Relaxed structures: Cs2SiSe3

Shear strain was applied to Cs2SiSe3 between [001] and [010]. The strain is the decrease of the right angle between them, in hundredths of a radian. Indices refer to the conventional cell of the ordered crystal (C2/m). Only the atoms relaxed in the strained cells.

Cs2SiSe3 (C2/m), +1.8% shear strain between [001] and [010], relaxed in PBEsol (GPAW):
{"group": "P-1", "cell": {"a": 7.311, "b": 7.915, "c": 9.201, "alpha": 86.65, "beta": 67.35, "gamma": 63.09}, "sites": [["Cs", "2i", 0.2235, 0.6967, 0.8624], ["Cs", "2i", 0.3806, 0.9225, 0.3179], ["Se", "2i", 0.064, 0.1462, 0.724], ["Se", "2i", 0.2379, 0.4993, 0.5009], ["Se", "2i", 0.2779, 0.3274, 0.109], ["Si", "2i", 0.0626, 0.5502, 0.3226]]}

Cs2SiSe3 (C2/m), +3.6% shear strain between [001] and [010], relaxed in PBEsol (GPAW):
{"group": "P-1", "cell": {"a": 7.312, "b": 7.882, "c": 9.157, "alpha": 87.15, "beta": 67.99, "gamma": 63.55}, "sites": [["Cs", "2i", 0.2263, 0.697, 0.8627], ["Cs", "2i", 0.3813, 0.9226, 0.3179], ["Se", "2i", 0.0632, 0.1461, 0.7239], ["Se", "2i", 0.2377, 0.4987, 0.5019], ["Se", "2i", 0.274, 0.3274, 0.1089], ["Si", "2i", 0.0617, 0.5502, 0.3226]]}

Cs2SiSe3 (C2/m), +5.4% shear strain between [001] and [010], relaxed in PBEsol (GPAW):
{"group": "P-1", "cell": {"a": 7.313, "b": 7.849, "c": 9.113, "alpha": 87.65, "beta": 68.63, "gamma": 64.02}, "sites": [["Cs", "2i", 0.2289, 0.6974, 0.8632], ["Cs", "2i", 0.3826, 0.923, 0.318], ["Se", "2i", 0.0615, 0.146, 0.7237], ["Se", "2i", 0.2378, 0.4974, 0.5029], ["Se", "2i", 0.2702, 0.3274, 0.1087], ["Si", "2i", 0.061, 0.5503, 0.3226]]}
